Relaxed structures: Ge2BiGa3S8

In Ge2BiGa3S8, every Bi atom was replaced by Sc or In. Each began in the structure of Ge2BiGa3S8, and the atoms and the lattice relaxed within its symmetry.

Ge2BiGa3S8 (C222), unstable to distortion according to a learned potential, relaxed in PBE (GPAW):
{"group": "C222", "cell": {"a": 7.524, "b": 10.194, "c": 7.553}, "sites": [["Bi", "2d", 0, 0, 0.5], ["Ga", "2b", 0, 0.5, 0], ["Ga", "4k", 0.25, 0.25, 0.2454], ["Ge", "4k", 0.25, 0.25, 0.7488], ["S", "4g", 0, 0.2662, 0], ["S", "4h", 0, 0.2662, 0.5], ["S", "8l", 0.2442, 0.4869, 0.2335]]}

Ge2InGa3S8 (C222), held on the lattice of Ge2BiGa3S8, relaxed in PBE (GPAW):
{"group": "C222", "cell": {"a": 7.523, "b": 10.194, "c": 7.553}, "sites": [["Ga", "2b", 0, 0.5, 0], ["Ga", "4k", 0.25, 0.25, 0.2455], ["Ge", "4k", 0.25, 0.25, 0.7511], ["In", "2d", 0, 0, 0.5], ["S", "4g", 0, 0.265, 0], ["S", "4h", 0, 0.2474, 0.5], ["S", "8l", 0.2447, 0.4899, 0.2409]]}
